Relaxed structures: W7Mo

In W7Mo, one W atom in 21 (site 3 of 4) was replaced by Zr or Ta. All runs used one cell of 24 atoms, in which the atoms and the lattice relaxed.

W7Mo (C2/m), relaxed in r2SCAN (VASP):
{"group": "C2/m", "cell": {"a": 10.022, "b": 3.169, "c": 8.975, "beta": 116.53}, "sites": [["Mo", "2d", 0, 0.5, 0.5], ["W", "2b", 0, 0.5, 0], ["W", "4i", 0.0004, 0, 0.2504], ["W", "4i", 0.2496, 0, 0.6248], ["W", "4i", 0.2497, 0.5, 0.8748]]}

W7Mo (C2/m), relaxed in PBEsol (VASP):
{"group": "C2/m", "cell": {"a": 9.965, "b": 3.15, "c": 8.933, "beta": 116.6}, "sites": [["Mo", "2d", 0, 0.5, 0.5], ["W", "2b", 0, 0.5, 0], ["W", "4i", 0.0005, 0, 0.2505], ["W", "4i", 0.2496, 0, 0.6246], ["W", "4i", 0.2497, 0.5, 0.8747]]}

Zr substituting for W (site 3 of 4) in W7Mo (C2/m), 1 in 21, relaxed in r2SCAN (VASP):
24
Lattice="5.0309 -4.7731 0.0045 -5.0309 -4.7731 -0.0045 4.0175 0 -8.0484" pbc="T T T"
W 3.998 -7.933 -8.019
W 3.998 -1.614 -8.019
W 6.023 -6.359 -7.035
W 1.006 -4.773 -7.033
W 6.023 -3.187 -7.035
W 3.013 -6.366 -6.032
W -2.017 -4.773 -6.036
W 3.013 -3.18 -6.032
W 0.007 -6.359 -5.033
W 5.02 -4.773 -5.041
W 0.007 -3.187 -5.033
Mo 2.029 -7.931 -4.053
Mo 2.029 -1.615 -4.053
Mo 2.006 -4.773 -4.021
W 3.993 -6.385 -3.037
W -1.001 -4.773 -3.026
W 3.993 -3.162 -3.037
W 1.003 -6.357 -2.013
Zr 6.041 -4.773 -2.025
W 1.003 -3.189 -2.013
W -1.99 -6.385 -0.989
W 3.01 -4.773 -1
W -1.99 -3.162 -0.989
W 0.002 -4.773 -0.003

Zr substituting for W (site 3 of 4) in W7Mo (C2/m), 1 in 21, relaxed in PBEsol (VASP):
24
Lattice="5.0021 -4.7479 0.0055 -5.0021 -4.7479 -0.0055 3.9928 0 -7.9975" pbc="T T T"
W 3.975 -7.893 -7.971
W 3.975 -1.602 -7.971
W 5.988 -6.326 -6.99
W 0.998 -4.748 -6.989
W 5.988 -3.169 -6.99
W 2.995 -6.333 -5.993
W -2.007 -4.748 -5.998
W 2.995 -3.163 -5.993
W 0.006 -6.326 -5
W 4.991 -4.748 -5.008
W 0.006 -3.169 -5
Mo 2.014 -7.892 -4.025
Mo 1.995 -4.748 -3.996
Mo 2.014 -1.604 -4.025
W 3.972 -6.349 -3.016
W -0.995 -4.748 -3.008
W 3.972 -3.147 -3.016
W 0.997 -6.323 -2.002
Zr 6.006 -4.748 -2.011
W 0.997 -3.173 -2.002
W -1.981 -6.349 -0.986
W 2.991 -4.748 -0.993
W -1.981 -3.147 -0.986
W 0.001 -4.748 -0.003

Ta substituting for W (site 3 of 4) in W7Mo (C2/m), 1 in 21, relaxed in r2SCAN (VASP):
24
Lattice="5.0187 -4.761 0.0038 -5.0187 -4.761 -0.0038 4.0089 0 -8.0348" pbc="T T T"
W 4.001 -7.926 -8.023
W 4.001 -1.596 -8.023
W 6.015 -6.346 -7.026
W 1.001 -4.761 -7.029
W 6.015 -3.176 -7.026
W 3.008 -6.348 -6.023
W -2.01 -4.761 -6.026
W 3.008 -3.174 -6.023
W 0.002 -6.346 -5.023
W 5.015 -4.761 -5.022
W 0.002 -3.176 -5.023
Mo 2.012 -7.926 -4.028
Mo 2.002 -4.761 -4.016
Mo 2.012 -1.596 -4.028
W 3.999 -6.356 -3.021
W -1.006 -4.761 -3.017
W 3.999 -3.166 -3.021
W 1 -6.347 -2.011
Ta 6.023 -4.761 -2.015
W 1 -3.175 -2.011
W -2 -6.356 -0.999
W 3.008 -4.761 -1.003
W -2 -3.166 -0.999
W 0.002 -4.761 -0.001

Ta substituting for W (site 3 of 4) in W7Mo (C2/m), 1 in 21, relaxed in PBEsol (VASP):
24
Lattice="4.9895 -4.7338 0.0012 -4.9895 -4.7338 -0.0012 3.9898 0 -7.9953" pbc="T T T"
W 3.983 -7.882 -7.985
W 3.983 -1.586 -7.985
W 5.984 -6.31 -6.991
W 1 -4.734 -6.992
W 5.984 -3.158 -6.991
W 2.994 -6.313 -5.992
W -1.995 -4.734 -5.993
W 2.994 -3.155 -5.992
W 0.005 -6.31 -4.996
W 4.988 -4.734 -4.998
W 0.005 -3.158 -4.996
Mo 2.002 -7.881 -4.007
Mo 1.993 -4.734 -3.996
Mo 2.002 -1.586 -4.007
W 3.978 -6.319 -3.008
W -0.999 -4.734 -3.002
W 3.978 -3.149 -3.008
W 0.995 -6.311 -2.002
Ta 5.988 -4.734 -2.008
W 0.995 -3.157 -2.002
W -1.989 -6.319 -0.994
W 2.99 -4.734 -1
W -1.989 -3.148 -0.994
W 0.001 -4.734 -0.001
